Computed properties of ZrV4Ru5 (P4/mmm)

The starting structure is a calculated one from the Alexandria database (agm006113284).

r2SCAN: meta-GGA DFT (our DFT code), gave the structure
HSE06: hybrid DFT (our DFT code), at the r2SCAN geometry
PBEsol: plane-wave DFT (our DFT code), relaxed for itself
MACE-MPA-0: machine-learned potential, relaxed for itself

Computing times, on virtual CPUs of a shared AMD EPYC server
Method | k-points | One run
r2SCAN (our DFT code) | 11×11×2 | 50 s on 1 CPU
PBEsol (our DFT code) | 11×11×2 | 37 s on 1 CPU
r2SCAN+D3(BJ) (our DFT code) | 11×11×2 | 38 s on 1 CPU
OFR2 (VASP) | 11×11×2 | not given
HSE06 (our DFT code) | 10×10×2 | 2.2 min on 6 CPUs
MACE-MPA-0 | n/a | under 1 s on 1 CPU
One run is the wall time to compute the 10-atom cell from scratch, at fixed geometry with those k-points, plus any analysis of its bands, orbitals and charges, which differs between methods.

HSE06 tends to make a metal's bands too wide and its moments too large, so a GGA is often nearer to measurement. The density of states is a broadened average over interpolated bands, and can be 20% or more from the value at the Fermi level itself.

Tetragonal, P4/mmm (No. 123), with a = 2.977 Å, c = 16.040 Å
V 2g (0, 0, 0.2134), 2g (0, 0, 0.4051)
Zr 1a (0, 0, 0)
Ru 1d (1/2, 1/2, 1/2), 2h (1/2, 1/2, 0.1318), 2h (1/2, 1/2, 0.3150)

At 0 K, PBEsol finds no imaginary vibration at the zone centre, though MACE-MPA-0 finds it unstable, with imaginary vibration in a supercell of 40 atoms (down to 29i cm⁻¹).

Property | r2SCAN | HSE06 | PBEsol | MACE-MPA-0
Formation energy (eV/atom) | −0.362 | n/a | −0.292 | −0.300
Volume per atom (Å³) | 14.21 | n/a | 13.94 | 14.56
Bulk modulus (GPa) | n/a | n/a | 242 | 207
Density of states at E_F (states/eV per atom) | 1.04 | 0.71 | 1.12 | n/a
Shear modulus (GPa) | n/a | n/a | 85 | 69
Debye temperature from elasticity (K) | n/a | n/a | 416 | 377
Highest phonon at Γ (cm⁻¹) | n/a | n/a | 287 | 259

It has no band gap in r2SCAN, and the states at the Fermi level are mainly V d and Ru d. It has none in HSE06 either.